Relaxed structures: Pd2GeSi

Shear strain was applied to Pd2GeSi between [001] and [100]. The strain is the decrease of the right angle between them, in hundredths of a radian. Indices refer to the conventional cell of the ordered crystal (P21/m). Only the atoms relaxed in the strained cells.

Pd2GeSi (P21/m), relaxed in r2SCAN (VASP):
{"group": "P2_1/m", "cell": {"a": 5.657, "b": 3.503, "c": 6.254, "beta": 90.04}, "sites": [["Ge", "2e", 0.1812, 0.75, 0.5766], ["Pd", "2e", 0.0066, 0.75, 0.1815], ["Pd", "2e", 0.4992, 0.75, 0.2958], ["Si", "2e", 0.3182, 0.25, 0.0717]]}

Pd2GeSi (P21/m), +1.5% shear strain between [001] and [100], relaxed in r2SCAN (VASP):
{"group": "P2_1/m", "cell": {"a": 5.658, "b": 3.502, "c": 6.254, "beta": 90.82}, "sites": [["Ge", "2e", 0.1808, 0.25, 0.4234], ["Pd", "2e", 0.0067, 0.25, 0.8189], ["Pd", "2e", 0.4991, 0.25, 0.7047], ["Si", "2e", 0.3177, 0.75, 0.9281]]}

Pd2GeSi (P21/m), +1.5% shear strain between [001] and [100], relaxed in PBEsol (VASP):
{"group": "P2_1/m", "cell": {"a": 5.627, "b": 3.496, "c": 6.182, "beta": 90.82}, "sites": [["Ge", "2e", 0.1807, 0.25, 0.421], ["Pd", "2e", 0.0092, 0.25, 0.8201], ["Pd", "2e", 0.4986, 0.75, 0.2982], ["Si", "2e", 0.318, 0.75, 0.9261]]}

Pd2GeSi (P21/m), +3% shear strain between [001] and [100], relaxed in r2SCAN (VASP):
{"group": "P2_1/m", "cell": {"a": 5.658, "b": 3.502, "c": 6.255, "beta": 91.68}, "sites": [["Ge", "2e", 0.1804, 0.25, 0.4233], ["Pd", "2e", 0.0069, 0.25, 0.8194], ["Pd", "2e", 0.499, 0.25, 0.7051], ["Si", "2e", 0.3173, 0.75, 0.9279]]}

Pd2GeSi (P21/m), +3% shear strain between [001] and [100], relaxed in PBEsol (VASP):
{"group": "P2_1/m", "cell": {"a": 5.628, "b": 3.496, "c": 6.182, "beta": 91.68}, "sites": [["Ge", "2e", 0.1802, 0.25, 0.421], ["Pd", "2e", 0.0094, 0.25, 0.8206], ["Pd", "2e", 0.4986, 0.75, 0.2978], ["Si", "2e", 0.3176, 0.75, 0.9257]]}

Pd2GeSi (P21/m), +4.5% shear strain between [001] and [100], relaxed in r2SCAN (VASP):
{"group": "P2_1/m", "cell": {"a": 5.659, "b": 3.502, "c": 6.256, "beta": 92.54}, "sites": [["Ge", "2e", 0.1798, 0.25, 0.423], ["Pd", "2e", 0.0072, 0.25, 0.8199], ["Pd", "2e", 0.499, 0.25, 0.7055], ["Si", "2e", 0.317, 0.75, 0.9275]]}

Pd2GeSi (P21/m), +4.5% shear strain between [001] and [100], relaxed in PBEsol (VASP):
{"group": "P2_1/m", "cell": {"a": 5.628, "b": 3.496, "c": 6.183, "beta": 92.54}, "sites": [["Ge", "2e", 0.1796, 0.25, 0.4208], ["Pd", "2e", 0.0096, 0.25, 0.8212], ["Pd", "2e", 0.4985, 0.75, 0.2974], ["Si", "2e", 0.3173, 0.75, 0.9253]]}
